Crystal record: CsRb3AuICl2 (Pm)

This crystal was derived from Rb4AuICl2 (P2/m) by replacing 25% of the Rb by K in an ordered pattern, then replacing K by Cs.

Our DFT code relaxed the cell in r2SCAN, with our DFT code's soft PAW datasets, plane waves to 500 eV, Gaussian smearing of 0.02 eV. A copy was also relaxed with the hybrid HSE06 (VASP) and PBEsol (our DFT code).

Computing times, on virtual CPUs of a shared AMD EPYC server
Method | k-points | One run
r2SCAN (our DFT code) | 3×6×3 | 98 s on 1 CPU
PBEsol (our DFT code) | 3×6×3 | 52 s on 1 CPU
r2SCAN+D3(BJ)-ATM (our DFT code) | 3×6×3 | 50 s on 1 CPU
TM (VASP) | 3×6×3 | not given
CAM-B3LYP (VASP) | 2×4×2 | not given
HSE06 (VASP) | 2×4×2 | not given
One run is the wall time to compute the 8-atom cell from scratch, at fixed geometry with those k-points, plus any analysis of its bands, orbitals and charges, which differs between methods. Semilocal runs correct the energies, forces and stresses of CAM-B3LYP (VASP) and HSE06 (VASP) for a coarse k-mesh, and a single run's time leaves them out.

Spin-orbit coupling is left out of the properties listed below, though the crystal holds I. The formation energy's elemental references include the I2 molecule. The HSE06 k-mesh is coarse, which can put its gap about 0.05 eV off.

data_CsRb3AuICl2
_symmetry_space_group_name_H-M 'Pm'
_symmetry_Int_Tables_number 6
_cell_length_a 8.528
_cell_length_b 4.935
_cell_length_c 8.624
_cell_angle_alpha 90
_cell_angle_beta 108.73
_cell_angle_gamma 90
loop_
_atom_site_label
_atom_site_fract_x
_atom_site_fract_y
_atom_site_fract_z
Cl1 0.9888 0.5 0.489
Cl2 0.5054 0 0.4967
Cs1 0.2333 0 0.7266
Rb1 0.7651 0 0.2757
Rb2 0.251 0.5 0.269
Rb3 0.7482 0.5 0.7289
I1 0.5116 0.5 0.0104
Au1 0.9966 0 0.0038

Property | Method and value
Band gap (eV) | r2SCAN gives 3.54, HSE06 gives 3.73, PBEsol gives 3.21
Formation energy (eV/atom) | r2SCAN gives −1.629, HSE06 gives −1.494, PBEsol gives −1.413
Volume per atom (Å³) | r2SCAN gives 42.97, HSE06 gives 44.30, PBEsol gives 41.24
Bulk modulus (GPa) | PBEsol gives 13

In r2SCAN the gap is nearly direct; the valence edge is mainly Au s. CAM-B3LYP typically makes a semiconductor's gap 2.5 eV too wide. The hybrid CAM-B3LYP in the program VASP disagrees on the band gap, giving 6.23 eV.

At 0 K, r2SCAN finds a vibration that is very soft or unstable.